Relaxed structures: CaBiSe2F

In CaBiSe2F, a fraction x of the Bi atoms was replaced by Sb. Every composition used one cell of 20 atoms with 4 of these sites, and the atoms and the lattice relaxed.

CaBiSe2F (P4/nmm), relaxed in r2SCAN+D3(BJ) (VASP):
{"group": "P4/nmm", "origin": 2, "cell": {"a": 4.031, "c": 14.465}, "sites": [["Bi", "2c", 0.25, 0.25, 0.3593], ["Ca", "2c", 0.25, 0.25, 0.9119], ["F", "2a", 0.25, 0.75, 0], ["Se", "2c", 0.25, 0.25, 0.1774], ["Se", "2c", 0.25, 0.25, 0.5993]]}

CaBiSe2F (P4/nmm), relaxed in rev-vdW-DF2 (VASP):
{"group": "P4/nmm", "origin": 2, "cell": {"a": 4.043, "c": 14.595}, "sites": [["Bi", "2c", 0.25, 0.25, 0.3594], ["Ca", "2c", 0.25, 0.25, 0.9121], ["F", "2a", 0.25, 0.75, 0], ["Se", "2c", 0.25, 0.25, 0.177], ["Se", "2c", 0.25, 0.25, 0.5952]]}

Ca4Bi3SbSe8F4 (I4mm), relaxed in rev-vdW-DF2 (VASP):
{"group": "I4mm", "cell": {"a": 5.703, "c": 29.037}, "sites": [["Bi", "2a", 0, 0, 0.5705], ["Bi", "4b", 0, 0.5, 0.4303], ["Ca", "2a", 0, 0, 0.2943], ["Ca", "2a", 0, 0, 0.7936], ["Ca", "4b", 0, 0.5, 0.2053], ["F", "8c", 0.2486, 0.2486, 0.2493], ["Sb", "2a", 0, 0, 0.0699], ["Se", "2a", 0, 0, 0.1585], ["Se", "2a", 0, 0, 0.4531], ["Se", "2a", 0, 0, 0.662], ["Se", "2a", 0, 0, 0.9528], ["Se", "4b", 0, 0.5, 0.0498], ["Se", "4b", 0, 0.5, 0.3385]]}

Ca2BiSbSe4F2 (Imma), relaxed in rev-vdW-DF2 (VASP):
{"group": "Imma", "cell": {"a": 5.686, "b": 5.688, "c": 28.859}, "sites": [["Bi", "4e", 0, 0.25, 0.0698], ["Ca", "4e", 0, 0.25, 0.2944], ["Ca", "4e", 0, 0.25, 0.7951], ["F", "8g", 0.25, 0.0027, 0.75], ["Sb", "4e", 0, 0.25, 0.5691], ["Se", "4e", 0, 0.25, 0.162], ["Se", "4e", 0, 0.25, 0.4503], ["Se", "4e", 0, 0.25, 0.6583], ["Se", "4e", 0, 0.25, 0.9508]]}

Ca4BiSb3Se8F4 (I4mm), relaxed in rev-vdW-DF2 (VASP):
{"group": "I4mm", "cell": {"a": 5.666, "c": 28.692}, "sites": [["Bi", "2a", 0, 0, 0.9307], ["Ca", "2a", 0, 0, 0.2039], ["Ca", "2a", 0, 0, 0.7046], ["Ca", "4b", 0, 0.5, 0.2948], ["F", "8c", 0.2486, 0.2486, 0.2493], ["Sb", "2a", 0, 0, 0.4319], ["Sb", "4b", 0, 0.5, 0.0693], ["Se", "2a", 0, 0, 0.0514], ["Se", "2a", 0, 0, 0.342], ["Se", "2a", 0, 0, 0.5522], ["Se", "2a", 0, 0, 0.838], ["Se", "4b", 0, 0.5, 0.1589], ["Se", "4b", 0, 0.5, 0.451]]}

CaSbSe2F (P4/nmm), relaxed in r2SCAN+D3(BJ) (VASP):
{"group": "P4/nmm", "origin": 2, "cell": {"a": 3.968, "c": 14.144}, "sites": [["Ca", "2c", 0.25, 0.25, 0.9078], ["F", "2a", 0.25, 0.75, 0], ["Sb", "2c", 0.25, 0.25, 0.3626], ["Se", "2c", 0.25, 0.25, 0.1832], ["Se", "2c", 0.25, 0.25, 0.6077]]}
